Pd3Cu3Ga2 (Pmmm)

The starting structure is a calculated one from the Alexandria database (agm003329619).

The DFT code relaxed the cell in r2SCAN, with the DFT code's soft PAW datasets, plane waves to 500 eV, Gaussian smearing of 0.1 eV. A copy was also relaxed with the hybrid HSE06 and PBEsol.

Computing times, on virtual CPUs of a shared Intel Xeon server
Method | k-points | One run
r2SCAN | 10×9×5 | 2.6 min on 1 CPU
PBEsol | 10×9×5 | 98 s on 1 CPU
r2SCAN+SOC | 10×9×5 | 3.1 min on 2 CPUs
HSE06 | 8×7×4 | 2.3 min on 4 CPUs
One run is the wall time to compute the 8-atom cell from scratch, at fixed geometry with those k-points, plus any analysis of its bands, orbitals and charges, which differs between methods.

HSE06 tends to make a metal's bands too wide and its moments too large, so a GGA is often nearer to measurement. The density of states is a broadened average over interpolated bands, and can be 20% or more from the value at the Fermi level itself.

The crystal is orthorhombic (Pmmm). Its primitive cell in JSON:
{"lattice_angstrom": [[3.8316, 0.0, 0.0], [0.0, 3.9114, 0.0], [0.0, 0.0, 7.1537]], "species": ["Cu", "Cu", "Cu", "Ga", "Ga", "Pd", "Pd", "Pd"], "fractional": [[0.5, 0.5, 0.5], [0.0, 0.5, 0.2562], [0.0, 0.5, 0.7438], [0.5, 0.0, 0.249], [0.5, 0.0, 0.751], [0.0, 0.0, 0.0], [0.0, 0.0, 0.5], [0.5, 0.5, 0.0]]}

At 0 K, PBEsol finds no imaginary vibration at the zone centre.

Formation energy (eV/atom): r2SCAN gives −0.376, HSE06 gives −0.501, PBEsol gives −0.395
Volume per atom (Å³): r2SCAN gives 13.40, HSE06 gives 13.63, PBEsol gives 13.20
Bulk modulus (GPa): r2SCAN gives 166, HSE06 gives 148, PBEsol gives 173
Density of states at E_F (states/eV per atom): r2SCAN gives 0.27, HSE06 gives 0.18, PBEsol gives 0.27
Shear modulus (GPa): r2SCAN gives 58, HSE06 gives 57, PBEsol gives 63
Debye temperature from elasticity (K): r2SCAN gives 339, HSE06 gives 335, PBEsol gives 350

It has no band gap in r2SCAN. It has none in HSE06 either.